Relaxed structures: KIBr2

Films of KIBr2 were cut with (10-10) or (11-20) faces. Each has the bulk's composition, and bare surfaces. Indices refer to the conventional cell of the ordered crystal (R-3m). The in-plane lattice was held at the bulk's, and all atoms relaxed.

The (10-10) surface of KIBr2 (R-3m), 9.1 Å film, relaxed in HSE06:
24
Lattice="5.3162 0 0 0 24.5609 0 0 0 20.6126" pbc="T T F"
Br 2.658 22.59 5.44
I 2.658 20.01 6.002
Br 2.658 17.283 6.564
Br 0 1.682 6.667
K 0 18.217 8.001
I 0 3.874 8.071
K 2.658 24.423 8.078
K 2.658 7.245 8.354
Br 2.658 14.56 9.28
Br 0 6.263 9.613
I 2.658 12.048 9.948
Br 0 23.434 9.856
I 0 20.7 10.664
Br 2.658 9.314 10.757
Br 2.658 1.924 11
Br 0 18.188 11.332
K 0 0.942 12.259
I 2.658 4.313 12.541
K 0 8.325 12.534
K 2.658 14.531 12.611
Br 2.658 6.505 13.945
Br 0 15.465 14.049
I 0 12.738 14.61
Br 0 10.157 15.173

The (10-10) surface of KIBr2 (R-3m), 9.1 Å film, relaxed in PBEsol:
24
Lattice="5.2741 0 0 0 23.9393 0 0 0 20.6126" pbc="T T F"
Br 2.637 21.88 5.324
I 2.637 19.334 6.113
Br 2.637 16.664 6.832
Br 0 1.76 6.993
K 2.637 23.592 7.952
K 0 17.65 8.237
I 0 3.929 8.489
K 2.637 6.74 8.575
Br 2.637 14.224 9.101
Br 0 22.881 9.804
I 2.637 11.716 9.907
Br 0 6.25 10.043
Br 2.637 1.73 10.57
I 0 20.203 10.706
Br 2.637 9.038 10.808
Br 0 17.695 11.512
K 0 1.24 12.038
I 2.637 4.051 12.123
K 2.637 14.269 12.376
K 0 8.327 12.661
Br 2.637 6.22 13.619
Br 0 15.255 13.781
I 0 12.585 14.5
Br 0 10.039 15.288

The (10-10) surface of KIBr2 (R-3m), 9.1 Å film, relaxed in r2SCAN:
24
Lattice="5.2366 0 0 0 24.6318 0 0 0 20.6126" pbc="T T F"
Br 2.618 22.548 5.436
I 2.618 19.947 6.074
Br 2.618 17.223 6.677
Br 0 1.807 6.925
K 2.618 24.39 8.029
K 0 18.268 8.121
I 0 4.021 8.369
K 2.618 7.067 8.424
Br 2.618 14.601 9.198
Br 0 6.386 9.922
I 2.618 12.066 9.913
Br 0 23.521 9.888
Br 2.618 1.825 10.69
Br 2.618 9.321 10.724
I 0 20.776 10.699
Br 0 18.241 11.414
K 0 1.144 12.189
I 2.618 4.19 12.243
K 2.618 14.574 12.492
K 0 8.452 12.584
Br 2.618 6.403 13.687
Br 0 15.62 13.936
I 0 12.896 14.538
Br 0 10.294 15.176

The (11-20) surface of KIBr2 (R-3m), 7.9 Å film, relaxed in HSE06:
12
Lattice="8.7432 0.0512 0 -3.2828 8.6028 0 0 0 18.2741" pbc="T T F"
I 4.372 0.026 6.536
Br 6.855 1.108 6.517
Br -1.395 7.546 6.517
K -1.641 4.301 6.623
K 0 0 9.137
Br 0.224 3.333 9.137
I 2.73 4.327 9.137
Br 5.236 5.321 9.137
I 4.372 0.026 11.738
K -1.641 4.301 11.651
Br 6.855 1.108 11.757
Br -1.395 7.546 11.757

The (11-20) surface of KIBr2 (R-3m), 7.9 Å film, relaxed in PBEsol:
12
Lattice="8.541 0 0 -3.2568 8.5348 0 0 0 18.2741" pbc="T T F"
Br 6.767 1.06 6.538
Br -1.482 7.475 6.538
I 4.271 0 6.561
K -1.628 4.267 6.629
K 0 0 9.137
Br 0.131 3.273 9.137
I 2.642 4.267 9.137
Br 5.153 5.261 9.137
K -1.628 4.267 11.645
I 4.271 0 11.713
Br 6.767 1.06 11.736
Br -1.482 7.475 11.736

The (11-20) surface of KIBr2 (R-3m), 7.9 Å film, relaxed in r2SCAN:
12
Lattice="8.749 0.1025 0 -3.2336 8.474 0 0 0 18.2741" pbc="T T F"
I 4.374 0.051 6.595
Br 6.894 1.106 6.563
K -1.617 4.237 6.606
Br -1.379 7.471 6.563
K 0 0 9.137
Br 0.218 3.312 9.137
I 2.758 4.288 9.137
Br 5.297 5.264 9.137
I 4.374 0.051 11.679
Br 6.894 1.106 11.711
K -1.617 4.237 11.668
Br -1.379 7.471 11.711
